Computed properties of TiMoN2 (Imm2)

The starting structure is that of NbP (I4_1md), with Nb replaced by equal parts of Ti and Mo and P replaced by N in one ordered arrangement.

How was it computed?
The geometry is from r2SCAN (VASP, 520 eV cutoff) under symmetry constraints. Values from PBEsol (Quantum ESPRESSO), the machine-learned potential PET-MAD-S 1.6 and r2SCAN+rVV10 (VASP) follow a separate relaxation.

Computing times, on virtual CPUs of a shared server
Method | k-points | One run
r2SCAN (VASP) | 11×11×11 | not given
r2SCAN (GPAW) | 11×11×11 | 7.2 min on 8 CPUs
PBEsol (Quantum ESPRESSO) | 11×11×11 | not given
r2SCAN+rVV10 (VASP) | 11×11×11 | not given
PET-MAD-S 1.6 | n/a | under 1 s on 1 CPU
One run is the wall time to compute the 4-atom cell from scratch, at fixed geometry with those k-points, plus any analysis of its bands, orbitals and charges, which differs between methods.

Where are the atoms?
The crystal is orthorhombic (Imm2). Its primitive cell in POSCAR format:
TiMoN2
1.0
0 2.8115 0
2.8014 0 0
-1.4007 1.4057 -4.9846
N Ti Mo
2 1 1
Direct
0.0817 0.9183 0.8366
0.3347 0.1653 0.3307
0.5012 0.4988 0.9976
0.7477 0.7523 0.5046

Ti has 6 N at 2.14 to 2.17 Å; Mo has 6 N at 2.17 Å.

What does the calculation predict?
Property | r2SCAN | PBEsol | PET-MAD-S 1.6 | r2SCAN+rVV10
Formation energy (eV/atom) | −1.231 | −1.269 | −1.236 | −1.302
Volume per atom (Å³) | 9.81 | 9.58 | 9.81 | 9.76
Bulk modulus (GPa) | n/a | 342 | 255 | 342
Shear modulus (GPa) | n/a | 254 | 205 | 252
Debye temperature from elasticity (K) | n/a | 905 | 814 | 904
Highest TO phonon at Γ (cm⁻¹) | n/a | 632 | 593 | 634

It has no band gap in r2SCAN.

What is known of its stability?
At 0 K, PBEsol finds no imaginary vibration at the zone centre.